Tetragonal CrPt6Sn from first principles

CrPt6Sn was derived from CrRh6Sn (P4/mmm) by replacing Rh by Pt.

How was it computed?
Structure relaxed by PBEsol in the program Quantum ESPRESSO. Also run on that structure: BLYP+SOC (VASP). Relaxed separately: the machine-learned potential PET-OMat-S.

Computing times, on virtual CPUs of a shared Intel Xeon server
Method | k-points | One run
PBEsol (Quantum ESPRESSO) | 9×9×5 | 2.4 min on 16 CPUs
BLYP+SOC (VASP) | 9×9×5 | not given
r2SCAN (GPAW) | 9×9×5 | not given
MS1 (VASP) | 9×9×5 | not given
PET-OMat-S | n/a | under 1 s on 1 CPU
PBEsol+DMFT (w2dynamics) | 10×10×6 | not given
One run is the wall time to compute the 8-atom cell from scratch, at fixed geometry with those k-points, plus any analysis of its bands, orbitals and charges, which differs between methods. DMFT's k-points and times are for primitive cells, which can have fewer atoms, and one run covers its bands and all the iterations of its loop.

The density of states is a broadened average over interpolated bands, and can be 20% or more from the value at the Fermi level itself. The spins were started parallel, and another order may lie lower.

Where are the atoms?
{"space_group": "P4/mmm (No. 123)", "abc_angstrom": [3.928, 3.928, 7.89], "angles": [90, 90, 90], "sites": [["Cr", "1a", 0, 0, 0], ["Pt", "1c", 0.5, 0.5, 0], ["Pt", "1d", 0.5, 0.5, 0.5], ["Pt", "4i", 0, 0.5, 0.2389], ["Sn", "1b", 0, 0, 0.5]]}

What is known of its stability?
At 0 K, PET-OMat-S finds no imaginary vibration in a supercell of 32 atoms.

What does the calculation predict?
Formation energy (eV/atom): PBEsol gives −0.292, PET-OMat-S gives −0.297
Spin moment per atom (μB): PBEsol gives 0.36, BLYP+SOC gives 0.36
Volume per atom (Å³): PBEsol gives 15.22, PET-OMat-S gives 15.86
Bulk modulus (GPa): PET-OMat-S gives 182
Density of states at E_F (states/eV per atom): PBEsol gives 1.06, BLYP+SOC gives 0.96

It has no band gap in PBEsol, and the states at the Fermi level are mainly Pt d and Cr d. The hybrid HSE06 in the program VASP has no result, as it failed a test of convergence. The hybrid M06-SX in the program VASP has no result, as it failed a test of convergence. Dynamical mean-field theory (PBEsol+DMFT in w2dynamics; U = 4.5 eV and J = 0.7 eV on Cr d) describes the paramagnet at 600 K. Such results depend on U and J. The paramagnet is a bad metal, in which d electrons of Cr scatter too strongly to form quasiparticles, so it has no mass enhancement. It has unscreened d moments of up to 3.5 μB.